Relaxed structures: Co3Pt2Si10

Biaxial strain was applied to Co3Pt2Si10 in the (100) plane. Positive strain is tensile. Indices refer to the conventional cell of the ordered crystal (I4/mmm). On the cubic axes of the simpler crystal in which Co and Pt aren't told apart, (100) is of the type {110}. The atoms and the rest of the lattice relaxed, so that the only stress is the imposed one.

Co3Pt2Si10 (I4/mmm), -0.5% biaxial strain in the (100) plane, relaxed in r2SCAN (VASP):
{"group": "Immm", "cell": {"a": 3.77, "b": 3.805, "c": 28.55}, "sites": [["Co", "2b", 0, 0.5, 0.5], ["Co", "4j", 0, 0.5, 0.2969], ["Pt", "4j", 0, 0.5, 0.1017], ["Si", "4i", 0, 0, 0.0461], ["Si", "4i", 0, 0, 0.1583], ["Si", "4i", 0, 0, 0.2501], ["Si", "4i", 0, 0, 0.3412], ["Si", "4i", 0, 0, 0.4544]]}

Co3Pt2Si10 (I4/mmm), -0.5% biaxial strain in the (100) plane, relaxed in PBEsol (VASP):
{"group": "Immm", "cell": {"a": 3.776, "b": 3.813, "c": 28.483}, "sites": [["Co", "2a", 0, 0, 0], ["Co", "4i", 0, 0, 0.2031], ["Pt", "4i", 0, 0, 0.3983], ["Si", "4j", 0, 0.5, 0.0457], ["Si", "4j", 0, 0.5, 0.1586], ["Si", "4j", 0, 0.5, 0.2499], ["Si", "4j", 0, 0.5, 0.342], ["Si", "4j", 0, 0.5, 0.4538]]}

Co3Pt2Si10 (I4/mmm), -1% biaxial strain in the (100) plane, relaxed in r2SCAN (VASP):
{"group": "Immm", "cell": {"a": 3.751, "b": 3.822, "c": 28.406}, "sites": [["Co", "2b", 0, 0.5, 0.5], ["Co", "4j", 0, 0.5, 0.2969], ["Pt", "4j", 0, 0.5, 0.1017], ["Si", "4i", 0, 0, 0.0464], ["Si", "4i", 0, 0, 0.1579], ["Si", "4i", 0, 0, 0.2502], ["Si", "4i", 0, 0, 0.341], ["Si", "4i", 0, 0, 0.4546]]}

Co3Pt2Si10 (I4/mmm), -1% biaxial strain in the (100) plane, relaxed in PBEsol (VASP):
{"group": "Immm", "cell": {"a": 3.757, "b": 3.832, "c": 28.34}, "sites": [["Co", "2b", 0, 0.5, 0.5], ["Co", "4j", 0, 0.5, 0.2969], ["Pt", "4j", 0, 0.5, 0.1017], ["Si", "4i", 0, 0, 0.0465], ["Si", "4i", 0, 0, 0.1576], ["Si", "4i", 0, 0, 0.2502], ["Si", "4i", 0, 0, 0.3412], ["Si", "4i", 0, 0, 0.4545]]}

Co3Pt2Si10 (I4/mmm), -1.5% biaxial strain in the (100) plane, relaxed in r2SCAN (VASP):
{"group": "Immm", "cell": {"a": 3.732, "b": 3.84, "c": 28.263}, "sites": [["Co", "2a", 0, 0, 0], ["Co", "4i", 0, 0, 0.203], ["Pt", "4i", 0, 0, 0.3983], ["Si", "4j", 0, 0.5, 0.0452], ["Si", "4j", 0, 0.5, 0.1592], ["Si", "4j", 0, 0.5, 0.2497], ["Si", "4j", 0, 0.5, 0.3425], ["Si", "4j", 0, 0.5, 0.4534]]}

Co3Pt2Si10 (I4/mmm), -1.5% biaxial strain in the (100) plane, relaxed in PBEsol (VASP):
{"group": "Immm", "cell": {"a": 3.738, "b": 3.851, "c": 28.197}, "sites": [["Co", "2b", 0, 0.5, 0.5], ["Co", "4j", 0, 0.5, 0.297], ["Pt", "4j", 0, 0.5, 0.1017], ["Si", "4i", 0, 0, 0.0468], ["Si", "4i", 0, 0, 0.1573], ["Si", "4i", 0, 0, 0.2503], ["Si", "4i", 0, 0, 0.341], ["Si", "4i", 0, 0, 0.4548]]}

Co3Pt2Si10 (I4/mmm), -1.5% biaxial strain in the (100) plane, other dimensions held, relaxed in r2SCAN (VASP):
{"group": "Immm", "cell": {"a": 3.732, "b": 3.789, "c": 28.263}, "sites": [["Co", "2b", 0, 0.5, 0.5], ["Co", "4j", 0, 0.5, 0.2969], ["Pt", "4j", 0, 0.5, 0.1017], ["Si", "4i", 0, 0, 0.0462], ["Si", "4i", 0, 0, 0.158], ["Si", "4i", 0, 0, 0.2502], ["Si", "4i", 0, 0, 0.3411], ["Si", "4i", 0, 0, 0.4546]]}

Co3Pt2Si10 (I4/mmm), -1.5% biaxial strain in the (100) plane, other dimensions held, relaxed in PBEsol (VASP):
{"group": "Immm", "cell": {"a": 3.738, "b": 3.795, "c": 28.197}, "sites": [["Co", "2b", 0, 0.5, 0.5], ["Co", "4j", 0, 0.5, 0.2969], ["Pt", "4j", 0, 0.5, 0.1018], ["Si", "4i", 0, 0, 0.0464], ["Si", "4i", 0, 0, 0.1578], ["Si", "4i", 0, 0, 0.2502], ["Si", "4i", 0, 0, 0.3413], ["Si", "4i", 0, 0, 0.4544]]}
